Relaxed structures: C3N

In C3N, one C atom in 24 (site 2 of 2) was replaced by B, Si or P. All runs used one cell of 32 atoms, in which the atoms and the lattice relaxed.

C3N (Cmmm), relaxed in HSE06+D3(BJ) (VASP):
{"group": "Cmmm", "cell": {"a": 4.244, "b": 7.351, "c": 6.495}, "sites": [["C", "4g", 0.1675, 0, 0], ["C", "8p", 0.1662, 0.3338, 0], ["N", "4j", 0, 0.425, 0.5]]}

Si substituting for C (site 2 of 2) in C3N (Cmmm), 1 in 24, relaxed in rVV10 (our DFT code):
32
Lattice="-4.3787 -0.0016 -6.323 4.3787 0.0016 -6.323 -4.3815 -7.575 0" pbc="T T T"
N -2.27 -6.865 -9.457
N -4.433 -4.283 -9.483
N 0.008 -3.177 -9.485
N -2.161 -0.392 -9.459
C -3.578 -7.551 -6.323
C -4.989 -7.41 -6.323
C -7.295 -6.347 -6.323
C -5.812 -6.266 -6.323
C -2.878 -6.313 -6.323
C -1.454 -6.349 -6.323
C -3.631 -5.064 -6.323
C -0.71 -5.133 -6.323
C 0.748 -5.106 -6.323
C -5.089 -5.036 -6.323
C -1.43 -3.909 -6.323
C 1.5 -3.858 -6.323
C -5.83 -3.825 -6.323
C -2.918 -3.826 -6.323
C -0.607 -2.763 -6.323
C -5.151 -2.576 -6.323
C -3.727 -2.589 -6.323
C 0.8 -2.622 -6.323
C -3.144 -1.298 -6.323
Si -1.453 -1.3 -6.323
C 1.471 -1.295 -6.323
C 2.901 -1.297 -6.323
C -3.723 -0.012 -6.323
C 3.606 -0.021 -6.323
N -2.27 -6.865 -3.189
N -4.433 -4.283 -3.163
N 0.008 -3.177 -3.161
N -2.161 -0.392 -3.187

P substituting for C (site 2 of 2) in C3N (Cmmm), 1 in 24, relaxed in rVV10 (our DFT code) (doubtful):
32
Lattice="-4.3608 -0.0014 -6.2744 4.3608 0.0014 -6.2744 -4.3632 -7.545 0" pbc="T T T"
N -2.217 -6.881 -9.401
N -4.403 -4.283 -9.413
N -0.013 -3.176 -9.402
N -2.196 -0.444 -9.39
C -8.056 -7.544 -6.274
C -3.565 -7.528 -6.274
C -4.987 -7.397 -6.274
C -7.269 -6.303 -6.274
C -2.873 -6.286 -6.274
C -1.447 -6.313 -6.274
C -5.797 -6.241 -6.274
C -0.712 -5.09 -6.274
C 0.744 -5.071 -6.274
C -5.072 -5.016 -6.274
C -3.619 -5.042 -6.274
C -1.436 -3.876 -6.274
C -5.805 -3.8 -6.274
C -2.907 -3.805 -6.274
C 1.488 -3.822 -6.274
C -0.623 -2.709 -6.274
C -5.117 -2.552 -6.274
C -3.692 -2.572 -6.274
C 0.798 -2.589 -6.274
C -3.098 -1.279 -6.274
P -1.443 -1.286 -6.274
C 1.469 -1.282 -6.274
C 2.9 -1.282 -6.274
C 3.602 -0.012 -6.274
N -2.196 -0.444 -3.158
N -2.217 -6.881 -3.148
N -4.403 -4.283 -3.135
N -0.013 -3.176 -3.146

P substituting for C (site 2 of 2) in C3N (Cmmm), 1 in 24, relaxed in r2SCAN+D3(BJ) (our DFT code):
32
Lattice="-4.335 -0.0016 -6.3691 4.335 0.0016 -6.3691 -4.3377 -7.5029 0" pbc="T T T"
N -4.382 -4.229 -9.556
N -2.211 -6.837 -9.542
N -0.016 -3.133 -9.544
N -2.188 -0.43 -9.536
C -3.544 -7.492 -6.369
C -4.959 -7.363 -6.369
C -7.225 -6.273 -6.369
C -2.855 -6.257 -6.369
C -1.436 -6.285 -6.369
C -5.762 -6.211 -6.369
C -0.707 -5.068 -6.369
C -5.04 -4.994 -6.369
C -3.595 -5.02 -6.369
C 0.74 -5.049 -6.369
C -1.426 -3.861 -6.369
C -5.769 -3.785 -6.369
C -2.888 -3.79 -6.369
C 1.481 -3.807 -6.369
C -0.619 -2.699 -6.369
C -3.669 -2.565 -6.369
C 0.796 -2.58 -6.369
C -5.086 -2.544 -6.369
C -3.076 -1.279 -6.369
P -1.433 -1.286 -6.369
C 1.462 -1.279 -6.369
C 2.885 -1.28 -6.369
C -3.668 -0.005 -6.369
C 3.584 -0.018 -6.369
N -2.211 -6.837 -3.196
N -4.382 -4.229 -3.182
N -0.016 -3.133 -3.194
N -2.188 -0.43 -3.202
